Relaxed structures from a DFT study of P on Si's site in Si3N4 (P31c)

They can include metastable forms and reference structures, such as a clean host or a free molecule. Learned potentials proposed many of the starting structures, and made any amorphous part.

A periodic cell (N96PSi71, charge -4, atomic moments summing to 0.5 μB), relaxed in r2SCAN:
168
Lattice="0 13.4278 0 11.6288 6.7139 0 -3.8763 6.7139 -11.2395" pbc="T T T"
Si -1.368 16.861 -11.235
Si 1.529 17.245 -11.233
Si 7.559 19.627 -11.188
N 1.267 11.383 -11.096
N -2.365 13.352 -11.079
N 1.175 15.546 -11.059
Si 6.342 16.993 -11.15
N -2.663 8.865 -11.026
N 5.309 13.46 -11.011
N -2.663 18.011 -11.023
N 5.027 18.141 -10.969
N 1.413 20.074 -11.028
N 5.088 22.322 -11.041
N 2.953 9.837 -9.745
N -1.651 11.088 -9.71
N 2.872 13.105 -9.723
N -1.143 16.052 -9.699
N 6.591 16.068 -9.691
N 2.014 17.724 -9.688
P 4.509 19.392 -9.699
N -1.081 19.834 -9.748
N 6.92 19.864 -9.705
N 6.067 24.558 -9.727
Si 1.341 12.254 -9.598
Si -1.604 12.834 -9.607
Si 6.119 12.86 -9.597
N 0.032 13.407 -9.608
N 7.743 13.443 -9.594
Si 0.329 15.108 -9.607
Si 8.064 15.155 -9.6
Si -2.581 19.021 -9.609
Si 4.128 21.885 -9.556
Si 2.251 19.545 -9.492
N 0.078 8.842 -8.778
N 2.735 21.139 -8.834
N 3.883 15.645 -8.744
N 7.796 22.414 -8.702
Si 1.755 9.415 -8.538
Si -1.243 9.927 -8.458
Si 7.574 20.687 -8.463
Si -0.235 7.147 -8.408
Si 3.661 13.97 -8.438
Si -2.274 16.33 -8.407
Si 5.44 16.369 -8.414
Si 2.516 16.683 -8.439
Si 6.419 23.413 -8.438
N 1.179 11.212 -8.254
N -2.598 8.825 -8.229
N 5.298 13.43 -8.202
N -2.379 13.484 -8.211
N 1.259 15.485 -8.211
N -2.646 18.025 -8.204
N 5.109 17.981 -8.162
N 5.163 22.279 -8.201
N 1.149 19.688 -8.043
Si 2.298 7.256 -7.054
N -1.084 7.015 -6.878
N 2.151 9.028 -6.856
N -1.13 10.758 -6.903
N 6.602 10.834 -6.903
N 2.863 13.715 -6.895
N -1.651 15.749 -6.872
N 6.086 15.722 -6.89
N 2.733 17.468 -6.883
N 6.789 20.483 -6.888
Si 0.346 11.678 -6.829
Si 8.078 11.736 -6.785
N 0.029 13.394 -6.769
N 7.748 13.431 -6.783
Si -1.587 14.007 -6.787
Si 6.122 14.004 -6.789
Si 1.329 14.524 -6.783
Si 9.058 14.564 -6.792
Si 4.225 18.399 -6.806
Si 5.22 21.229 -6.826
N 3.933 20.088 -6.745
N 3.876 11.176 -5.921
N -0.001 17.897 -5.889
N 7.771 17.909 -5.922
Si -0.16 6.184 -5.663
Si 2.509 10.128 -5.63
Si 5.453 10.525 -5.639
Si 3.664 12.859 -5.622
Si -1.345 16.878 -5.593
Si 6.412 16.868 -5.63
Si 1.579 17.255 -5.63
Si 9.341 17.25 -5.635
Si 7.553 19.605 -5.634
N 1.473 6.709 -5.467
N 5.111 8.839 -5.42
N 1.258 11.323 -5.403
N 8.99 11.309 -5.387
N 5.3 13.404 -5.399
N 1.203 15.556 -5.401
N 8.952 15.573 -5.4
N 5.134 18.001 -5.377
N 9.204 20.122 -5.4
N -1.159 2.631 -4.053
Si 2.256 6.164 -4.051
N -1.004 6.415 -4.106
N 2.735 9.349 -4.074
N 6.061 11.125 -4.098
N 2.859 13.128 -4.089
N 6.604 16.051 -4.082
N 2.198 17.837 -4.097
N 9.949 17.836 -4.091
N 6.752 19.842 -4.087
N 3.898 6.719 -3.984
Si 4.201 8.416 -4.012
Si 1.327 12.31 -3.99
Si 9.091 12.326 -3.979
Si 6.129 12.86 -3.974
N 0.012 13.436 -3.963
N 7.761 13.437 -3.982
Si 0.316 15.139 -3.973
Si 8.075 15.138 -3.968
Si 5.207 19.024 -3.996
Si 10.012 19.571 -3.971
N 0.012 8.964 -3.138
N 7.761 8.985 -3.129
N 3.877 15.676 -3.125
Si -0.207 7.266 -2.82
Si 7.549 7.295 -2.822
Si 1.583 9.61 -2.813
Si 9.325 9.645 -2.773
Si 6.396 10.006 -2.815
Si 3.663 13.988 -2.811
Si 5.454 16.327 -2.81
Si 2.529 16.722 -2.819
Si 10.288 16.703 -2.817
N 1.444 6.752 -2.638
N 5.128 8.837 -2.62
N 1.221 11.306 -2.597
N 8.945 11.329 -2.58
N 5.309 13.48 -2.593
N 9.019 15.541 -2.594
N 1.254 15.554 -2.594
N 5.087 18.014 -2.61
N 9.203 20.218 -2.591
N 2.709 4.108 -1.288
N 6.744 7.073 -1.291
N 2.173 9.025 -1.277
N 6.559 10.825 -1.286
N 2.849 13.739 -1.288
N 10.63 13.746 -1.285
N 6.064 15.778 -1.268
N 10.486 17.541 -1.301
Si 4.181 5.035 -1.2
N 3.892 6.729 -1.228
Si 2.265 7.286 -1.209
Si 5.195 7.846 -1.2
N 9.907 9.1 -1.22
Si 0.315 11.744 -1.179
Si 8.023 11.765 -1.151
N 0.003 13.456 -1.164
N 7.74 13.473 -1.197
Si 1.33 14.568 -1.162
Si 10.007 7.36 -1.146
Si 6.11 14.035 -1.129
Si 9.097 14.56 -1.135
N 7.815 18.003 -0.515
N 3.835 11.181 -0.363
N -0.014 4.497 -0.322
Si 6.469 17.002 -0.07
Si 1.553 3.849 0
Si 7.552 6.204 -0.028
Si 3.657 12.867 -0.002
Si 9.32 17.275 -0.031

A periodic cell (N96PSi71, charge -3), relaxed in r2SCAN:
168
Lattice="0 13.4278 0 11.6288 6.7139 0 -3.8763 6.7139 -11.2395" pbc="T T T"
Si 6.378 16.951 -11.198
Si 7.586 19.605 -11.195
N 1.259 11.393 -11.11
N -2.352 13.351 -11.094
N 1.166 15.538 -11.069
N -2.662 8.86 -11.032
N 5.311 13.461 -11.019
N -2.669 18.008 -11.022
N 5.028 18.035 -10.972
N 1.41 20.04 -11.033
N 5.053 22.315 -11.002
N 2.938 9.95 -9.704
N -1.659 11.09 -9.718
N 2.867 13.116 -9.732
N -1.151 16.053 -9.706
N 6.599 16.072 -9.706
N 1.958 17.717 -9.691
N -1.077 19.828 -9.747
N 6.997 19.778 -9.685
N 6.066 24.564 -9.724
Si 1.335 12.265 -9.609
Si -1.609 12.836 -9.613
Si 6.119 12.868 -9.603
N 0.027 13.41 -9.618
N 7.744 13.445 -9.595
Si 0.316 15.107 -9.617
Si 8.074 15.152 -9.602
Si -2.582 19.019 -9.611
P 4.633 19.151 -9.622
Si 2.252 19.532 -9.499
Si 4.097 22.051 -9.509
N 2.778 21.138 -8.967
N 0.067 8.856 -8.788
N 3.864 15.661 -8.765
N 7.792 22.408 -8.712
Si 1.715 9.472 -8.544
Si -1.257 9.942 -8.46
Si 5.42 16.37 -8.472
Si 2.478 16.677 -8.455
Si 7.595 20.677 -8.468
Si -0.238 7.161 -8.419
Si 3.652 13.978 -8.449
Si -2.277 16.331 -8.411
Si 6.44 23.433 -8.432
N 1.152 11.23 -8.256
N 5.011 18.041 -8.288
N -2.602 8.832 -8.227
N -2.362 13.494 -8.208
N 5.296 13.457 -8.214
N 1.244 15.478 -8.214
N -2.656 18.028 -8.204
N 5.164 22.317 -8.185
N 1.173 19.738 -8.059
Si 2.288 7.275 -7.057
N -1.079 7.024 -6.883
N 2.17 9.035 -6.895
N -1.138 10.762 -6.901
N 6.607 10.849 -6.899
N 2.867 13.726 -6.901
N -1.655 15.76 -6.874
N 6.049 15.776 -6.923
N 2.727 17.47 -6.902
N 6.782 20.478 -6.903
Si 0.331 11.689 -6.825
Si 8.077 11.756 -6.781
N 0.028 13.401 -6.764
N 7.739 13.456 -6.778
Si -1.582 14.019 -6.784
Si 6.111 14.036 -6.8
Si 1.328 14.524 -6.784
Si 9.061 14.573 -6.789
Si 4.185 18.422 -6.816
N 3.929 20.107 -6.809
Si 5.229 21.247 -6.83
N 3.878 11.185 -5.932
N 0.002 17.907 -5.902
N 7.771 17.914 -5.931
Si -0.163 6.193 -5.661
Si 2.512 10.133 -5.644
Si 5.453 10.534 -5.643
Si 3.667 12.868 -5.627
Si -1.346 16.891 -5.6
Si 6.417 16.878 -5.633
Si 1.575 17.255 -5.635
Si 9.339 17.252 -5.63
Si 7.557 19.611 -5.642
N 1.476 6.719 -5.48
N 5.109 8.845 -5.426
N 1.257 11.321 -5.412
N 8.992 11.325 -5.387
N 5.303 13.425 -5.404
N 1.206 15.56 -5.406
N 8.948 15.575 -5.392
N 5.138 18.023 -5.43
N 9.204 20.125 -5.404
N -1.157 2.638 -4.065
Si 2.254 6.167 -4.06
N -1.003 6.415 -4.101
N 2.728 9.346 -4.092
N 6.058 11.132 -4.102
N 2.864 13.124 -4.092
N 6.599 16.053 -4.09
N 2.204 17.839 -4.11
N 9.941 17.831 -4.085
N 6.748 19.844 -4.101
N 3.896 6.72 -4.017
Si 4.198 8.419 -4.019
Si 1.328 12.309 -3.993
Si 9.093 12.327 -3.969
Si 6.128 12.865 -3.976
N 0.012 13.435 -3.969
Si 0.316 15.139 -3.979
Si 8.073 15.139 -3.957
Si 5.207 19.028 -4.017
Si 10.012 19.568 -3.976
N 7.761 13.438 -3.948
N 0.001 8.96 -3.14
N 7.76 8.984 -3.137
N 3.88 15.671 -3.129
Si -0.211 7.266 -2.813
Si 7.547 7.293 -2.832
Si 1.576 9.608 -2.825
Si 9.327 9.638 -2.788
Si 6.393 10.005 -2.823
Si 3.667 13.985 -2.811
Si 5.453 16.32 -2.807
Si 2.529 16.718 -2.829
Si 10.279 16.696 -2.81
N 1.441 6.751 -2.648
N 5.126 8.837 -2.631
N 1.214 11.301 -2.604
N 8.947 11.325 -2.57
N 5.32 13.487 -2.589
N 1.255 15.55 -2.601
N 9.006 15.531 -2.567
N 5.085 18.011 -2.634
N 9.197 20.206 -2.6
N 2.716 4.103 -1.301
N 3.894 6.729 -1.257
N 6.744 7.071 -1.302
N 2.167 9.023 -1.291
N 9.928 9.076 -1.25
N 6.55 10.817 -1.289
N 2.852 13.736 -1.289
N 10.63 13.747 -1.266
N 6.068 15.774 -1.254
N 10.485 17.523 -1.29
Si 4.18 5.038 -1.222
Si 2.27 7.288 -1.224
Si 10.01 7.341 -1.163
Si 5.195 7.843 -1.211
Si 0.314 11.735 -1.181
N 0.005 13.444 -1.17
Si 1.33 14.561 -1.171
Si 8.021 11.73 -1.141
N 7.747 13.445 -1.065
Si 6.108 14.027 -1.111
Si 9.096 14.549 -1.101
N 7.817 18.002 -0.515
N 0 4.482 -0.362
N 3.818 11.172 -0.385
Si 6.462 17.021 -0.07
Si 1.566 3.842 -0.013
Si 7.552 6.209 -0.035
Si 2.496 10.141 -0.006
Si 5.381 10.524 -0.007
Si 3.65 12.852 -0.009
Si 9.319 17.277 -0.024

A periodic cell (N48PSi35, charge -3), relaxed in r2SCAN:
84
Lattice="3.8763 -6.7139 5.6197 -7.7525 0 5.6197 -3.8763 -6.7139 -5.6197" pbc="T T T"
N -3.888 -6.716 -3.981
N -2.724 -8.888 -2.611
N -6.344 -6.695 -2.597
N -2.604 -4.689 -2.507
N -5.034 -9.372 -1.262
N -8.808 -6.427 -1.303
N -0.902 -6.439 -1.27
N -5.568 -4.415 -1.269
N -1.182 -2.603 -1.272
N -1.758 -11.083 -1.247
N -3.911 -6.768 -1.195
Si -5.501 -6.138 -1.17
Si -3.568 -8.444 -1.129
Si -2.459 -5.863 -0.739
Si -1.362 -9.925 0.038
Si -6.202 -9.628 -0.005
Si -8.018 -7.285 -0.02
Si -5.26 -3.24 -0.032
Si -2.346 -2.851 -0.007
N -2.596 -8.73 0.248
N -6.404 -6.753 0.171
N -2.731 -4.479 0.268
P -2.279 -7.086 1.298
N -1.122 -10.796 1.542
N -5.611 -9.031 1.523
N -0.498 -7.441 1.478
N -8.802 -7.035 1.528
N -5.072 -3.983 1.538
N -1.707 -2.284 1.529
Si -5.558 -7.286 1.595
N -4.064 -6.586 1.551
Si -1.638 -0.558 1.64
Si 0.348 -11.727 1.723
Si -10.34 -7.845 1.656
Si -3.63 -4.946 1.685
N -0.072 -4.515 2.442
N -3.862 -11.19 2.476
N -7.766 -4.45 2.494
Si -0.309 -6.267 2.709
Si -4.097 -12.859 2.799
Si -2.29 -10.447 2.814
Si -5.192 -10.134 2.805
Si -7.995 -6.135 2.796
Si 1.506 -3.87 2.807
Si -6.21 -3.782 2.8
Si -9.172 -3.489 2.846
Si -1.387 -3.436 2.801
N -6.499 -11.308 3.022
N -6.357 -6.684 2.987
N 1.447 -6.626 3.008
N -6.564 -2.102 3.045
N -2.625 -8.855 3.077
N -2.747 -4.453 3.093
N -5.011 -9.351 4.349
N -1.008 -6.368 4.334
N -5.592 -4.395 4.323
Si -3.515 -8.418 4.382
N -3.839 -6.702 4.386
Si -5.45 -6.137 4.362
Si 2.221 -6.096 4.444
Si -2.552 -5.585 4.393
Si -6.446 -12.299 4.453
Si -7.472 -1.679 4.453
N -7.687 -9.072 5.13
N -0.029 -8.903 5.289
N -3.907 -2.261 5.302
Si -7.769 -7.394 5.504
Si -6.142 -9.664 5.615
Si -0.236 -7.226 5.607
Si -5.257 -3.29 5.617
N -6.174 -6.797 5.735
N 1.416 -6.72 5.833
N -2.684 -4.599 5.834
N -6.528 -2.113 5.831
N -6.499 -11.343 5.873
N -2.661 -8.802 5.851
N -1.036 -7.006 7.148
N -5.58 -9.058 7.167
N -5.062 -4.106 7.154
Si -2.572 -7.825 7.257
Si -5.524 -7.312 7.253
N -3.88 -6.712 7.273
Si -3.57 -5.018 7.262
N -3.897 -6.691 10.082

A periodic cell (N48PSi35, charge -3), relaxed in r2SCAN:
84
Lattice="3.8763 -6.7139 5.6197 -7.7525 0 5.6197 -3.8763 -6.7139 -5.6197" pbc="T T T"
N -3.877 -6.714 -3.996
N -2.665 -8.853 -2.563
N -2.586 -4.618 -2.62
N -6.275 -6.616 -2.528
N -5.088 -9.345 -1.297
N -3.796 -6.732 -1.266
N -8.82 -6.452 -1.291
N -0.957 -6.386 -1.299
N -1.165 -2.601 -1.325
N -1.704 -11.066 -1.212
Si -2.498 -5.607 -1.175
N -5.575 -4.376 -1.153
Si -3.598 -8.424 -1.15
Si -5.363 -6.082 -0.749
Si -6.302 -9.624 -0.056
Si -8.062 -7.402 -0.056
Si -0.162 -7.247 0.02
Si -5.214 -3.132 0.005
Si -2.302 -2.829 -0.042
Si -1.411 -9.912 0.096
N -6.444 -7.093 0.114
N -2.613 -4.501 0.153
N -2.765 -8.839 0.309
N -4.647 -6.005 0.969
N -5.843 -9.191 1.528
N -8.811 -7.067 1.505
N -0.722 -7.052 1.529
Si -3.616 -4.862 1.532
N -1.703 -2.279 1.518
Si 0.314 -11.732 1.646
N -1.159 -10.81 1.583
Si -5.431 -7.421 1.587
N -4.899 -3.627 1.624
Si -10.343 -7.855 1.659
Si -1.647 -0.532 1.712
P -3.105 -7.803 1.786
N -7.707 -4.483 2.421
N -3.898 -11.209 2.532
N 0.007 -4.445 2.516
Si -4.041 -12.901 2.848
Si -5.289 -10.2 2.78
Si -7.933 -6.204 2.758
Si -0.168 -6.17 2.763
Si -6.155 -3.749 2.779
Si -9.075 -3.454 2.767
Si -1.369 -3.441 2.784
Si -2.306 -10.602 2.889
Si 1.569 -3.823 2.855
N -6.543 -11.371 3.016
N -6.343 -6.803 2.984
N 1.506 -6.619 3.045
N -2.651 -4.608 2.953
N -6.599 -2.09 3.037
N -2.643 -8.929 3.073
N -5.073 -9.365 4.322
N -3.873 -6.744 4.291
N -0.993 -6.353 4.327
Si -5.508 -6.187 4.342
Si -2.56 -5.622 4.348
N -5.647 -4.45 4.303
Si -6.443 -12.319 4.449
Si -3.595 -8.451 4.416
Si 2.261 -6.082 4.489
Si -7.473 -1.681 4.456
N 0.024 -8.859 5.218
N -4.034 -2.362 5.193
N -7.785 -8.958 5.283
Si -6.221 -9.599 5.6
Si -0.205 -7.194 5.609
Si -5.338 -3.362 5.612
N -6.552 -11.296 5.83
N -2.661 -8.752 5.821
N -6.222 -6.791 5.751
N -2.745 -4.637 5.751
N 1.436 -6.689 5.865
N -6.582 -2.155 5.854
N -5.574 -9.031 7.134
Si -5.519 -7.285 7.245
N -1.007 -7.01 7.159
N -3.88 -6.717 7.236
Si -3.579 -5.023 7.218
N -5.071 -4.117 7.162
Si -2.551 -7.804 7.261
N -3.883 -6.703 10.104

A periodic cell (N48PSi35, charge -5), relaxed in r2SCAN:
84
Lattice="3.8763 -6.7139 5.6197 -7.7525 0 5.6197 -3.8763 -6.7139 -5.6197" pbc="T T T"
N -3.882 -6.714 -3.978
N -2.684 -8.849 -2.625
N -6.324 -6.722 -2.583
N -2.587 -4.629 -2.627
N -1.622 -11.145 -1.309
N -5.062 -9.265 -1.304
N -8.763 -6.443 -1.282
N -1.103 -6.438 -1.252
N -5.523 -4.436 -1.266
N -1.132 -2.634 -1.337
Si -3.538 -8.437 -1.121
N -3.878 -6.717 -1.144
Si -5.5 -6.159 -1.13
Si -2.581 -5.569 -1.132
Si -5.192 -3.151 -0.114
Si -2.313 -2.834 -0.078
Si -1.413 -9.99 0.029
Si -6.189 -9.667 -0.031
Si -7.956 -7.307 0.015
Si -0.277 -7.297 0.028
N -2.68 -8.961 0.158
N -6.326 -6.784 0.238
N -2.671 -4.469 0.152
N -1.158 -10.86 1.539
N -5.608 -9.105 1.508
N -8.845 -7.029 1.489
N -1.075 -6.962 1.531
N -4.84 -3.614 1.459
N -1.67 -2.27 1.465
Si 0.321 -11.732 1.633
Si -10.345 -7.857 1.614
Si -1.633 -0.556 1.627
Si -3.617 -4.9 1.681
Si -5.479 -7.274 1.787
P -2.894 -6.951 1.923
N -3.855 -11.23 2.491
N -5.041 -5.682 2.461
N -7.691 -4.602 2.461
N 0.004 -4.443 2.502
Si -6.006 -4.033 2.703
Si -4.082 -12.901 2.803
Si -2.293 -10.505 2.824
Si -5.213 -10.187 2.771
Si -8.021 -6.298 2.844
Si -0.219 -6.155 2.777
Si 1.587 -3.821 2.818
Si -9.008 -3.509 2.765
Si -1.357 -3.377 2.802
N -6.477 -11.387 2.982
N 1.438 -6.701 2.991
N -6.543 -2.227 3.001
N -2.693 -4.354 3.076
N -2.585 -8.925 3.178
N -6.63 -7.188 3.185
Si -5.531 -6.196 4.245
Si -2.641 -5.704 4.204
N -5.047 -9.421 4.335
N -0.993 -6.325 4.327
Si -6.424 -12.339 4.427
Si -3.57 -8.469 4.438
Si 2.276 -6.149 4.409
N -5.676 -4.419 4.413
Si -7.404 -1.761 4.398
N -3.951 -6.806 4.606
N 0.041 -8.835 5.105
N -3.902 -2.276 5.308
N -7.775 -8.993 5.367
Si -6.199 -9.624 5.599
Si -0.218 -7.2 5.571
Si -5.255 -3.32 5.619
N -2.699 -4.651 5.743
N -6.542 -11.327 5.813
N -2.651 -8.825 5.833
N -6.363 -6.763 5.816
N 1.438 -6.69 5.821
N -6.527 -2.138 5.827
N -5.523 -9.074 7.122
N -1.005 -7.048 7.139
Si -5.503 -7.311 7.196
Si -3.54 -5.063 7.191
N -5.017 -4.108 7.166
Si -2.543 -7.907 7.266
N -3.863 -6.758 7.306
N -3.853 -6.761 10.074

A periodic cell (N48PSi35, charge -5), relaxed in r2SCAN:
84
Lattice="3.8763 -6.7139 5.6197 -7.7525 0 5.6197 -3.8763 -6.7139 -5.6197" pbc="T T T"
N -3.875 -6.725 -4.013
N -2.696 -8.87 -2.65
N -6.345 -6.708 -2.612
N -2.57 -4.695 -2.536
N -1.595 -11.161 -1.326
N -5.067 -9.302 -1.297
N -3.949 -6.779 -1.264
N -8.77 -6.453 -1.295
N -5.53 -4.43 -1.253
N -1.118 -2.636 -1.32
Si -3.553 -8.472 -1.154
N -1.037 -6.47 -1.238
Si -5.518 -6.157 -1.17
Si -2.571 -5.782 -0.818
Si -5.169 -3.152 -0.092
Si -2.309 -2.807 -0.078
Si -1.368 -10.017 0.024
Si -6.174 -9.622 0
Si -7.971 -7.312 0.001
Si -0.157 -7.328 -0.018
N -2.665 -9.028 0.097
N -6.346 -6.798 0.197
N -2.684 -4.413 0.211
P -2.782 -6.915 1.285
N -1.125 -10.871 1.548
N -5.589 -9.078 1.526
N -8.831 -7.045 1.493
N -0.974 -6.99 1.484
N -4.795 -3.531 1.504
N -1.679 -2.268 1.487
Si -10.341 -7.863 1.604
Si -1.626 -0.548 1.621
Si 0.365 -11.745 1.707
Si -5.49 -7.252 1.722
Si -3.578 -4.872 1.739
N -5.015 -5.679 2.342
N -3.849 -11.216 2.494
N -7.677 -4.591 2.471
N 0.003 -4.457 2.5
Si -6.001 -4.007 2.68
Si -4.092 -12.883 2.79
Si -2.275 -10.481 2.82
Si -5.182 -10.154 2.798
Si -8.016 -6.283 2.848
Si -0.209 -6.169 2.761
Si 1.589 -3.833 2.815
Si -9.045 -3.56 2.813
Si -1.353 -3.39 2.805
N -6.47 -11.35 3.023
N 1.45 -6.704 2.977
N -6.531 -2.211 2.999
N -2.582 -8.904 3.114
N -2.658 -4.415 3.138
N -6.594 -7.156 3.154
Si -5.469 -6.192 4.179
N -0.998 -6.319 4.315
N -5.009 -9.382 4.353
Si -3.502 -8.441 4.382
N -3.829 -6.744 4.443
Si 2.29 -6.158 4.399
Si -2.569 -5.577 4.411
N -5.613 -4.428 4.373
Si -7.397 -1.758 4.389
Si -6.415 -12.331 4.453
N 0.045 -8.824 5.092
N -3.896 -2.286 5.313
N -7.721 -9.03 5.355
Si -6.143 -9.645 5.627
Si -0.209 -7.201 5.563
Si -5.25 -3.331 5.607
N -2.626 -8.795 5.809
N -6.251 -6.797 5.769
N 1.445 -6.693 5.806
N -2.654 -4.608 5.846
N -6.514 -2.149 5.812
N -6.503 -11.343 5.852
N -1.006 -7.018 7.118
N -5.506 -9.09 7.161
Si -5.47 -7.333 7.197
N -5.018 -4.114 7.16
Si -2.523 -7.903 7.259
N -3.84 -6.746 7.273
Si -3.54 -5.044 7.258
N -3.841 -6.759 10.057

A periodic cell (N48PSi35, charge -4, atomic moments summing to 0.6 μB), relaxed in r2SCAN:
84
Lattice="3.8763 -6.7139 5.6197 -7.7525 0 5.6197 -3.8763 -6.7139 -5.6197" pbc="T T T"
N -3.858 -6.712 -3.969
N -2.715 -8.894 -2.644
N -6.295 -6.689 -2.576
N -2.583 -4.64 -2.565
N -1.619 -11.137 -1.325
N -5.068 -9.31 -1.295
N -8.766 -6.411 -1.284
N -5.521 -4.414 -1.26
N -1.163 -2.585 -1.277
N -0.929 -6.448 -1.179
Si -3.538 -8.5 -1.13
N -3.86 -6.793 -1.108
Si -5.445 -6.136 -1.141
Si -2.444 -5.975 -0.476
Si -1.348 -9.99 -0.009
Si -6.173 -9.595 -0.003
Si -7.987 -7.255 0.015
Si -5.245 -3.199 -0.049
Si -2.335 -2.835 -0.026
N -2.657 -9.021 0.13
N -6.374 -6.723 0.203
N -2.756 -4.447 0.272
N -1.098 -10.833 1.524
N -5.575 -8.999 1.531
N -0.466 -7.424 1.546
N -5.062 -3.876 1.546
N -1.688 -2.272 1.512
Si -5.54 -7.242 1.642
N -8.788 -7.017 1.557
P -2.239 -6.955 1.567
Si -1.605 -0.546 1.646
Si 0.383 -11.716 1.711
Si -10.32 -7.841 1.656
N -4.104 -6.439 1.685
Si -3.647 -4.841 1.729
N -3.824 -11.18 2.493
N -0.047 -4.496 2.466
N -7.747 -4.444 2.537
Si -0.277 -6.237 2.743
Si -4.049 -12.847 2.825
Si -2.241 -10.445 2.804
Si -5.152 -10.116 2.804
Si 1.545 -3.869 2.804
Si -6.197 -3.761 2.811
Si -9.162 -3.473 2.834
Si -1.374 -3.406 2.805
Si -8.033 -6.119 2.868
N -6.455 -11.299 3.016
N -6.393 -6.697 3.036
N 1.478 -6.64 3.025
N -2.752 -4.378 3.13
N -6.544 -2.086 3.059
N -2.569 -8.877 3.153
N -5.561 -4.383 4.324
Si -6.411 -12.291 4.446
N -4.988 -9.335 4.352
Si -3.495 -8.404 4.408
N -3.82 -6.683 4.42
N -0.973 -6.316 4.377
Si -5.443 -6.133 4.376
Si 2.277 -6.115 4.434
Si -2.533 -5.552 4.398
Si -7.446 -1.681 4.464
N -7.662 -9.079 5.152
N -0.009 -8.863 5.277
N -3.884 -2.23 5.33
Si -6.116 -9.657 5.616
Si -7.768 -7.421 5.568
Si -0.201 -7.191 5.625
Si -5.224 -3.276 5.617
N -6.168 -6.789 5.753
N 1.454 -6.698 5.84
N -2.655 -4.569 5.845
N -6.5 -2.112 5.831
N -6.467 -11.339 5.854
N -2.646 -8.772 5.873
N -5.037 -4.103 7.141
N -5.526 -9.037 7.153
N -0.994 -6.996 7.176
Si -2.54 -7.805 7.277
Si -5.496 -7.297 7.26
N -3.849 -6.691 7.289
Si -3.541 -4.999 7.265
N -3.846 -6.701 10.094
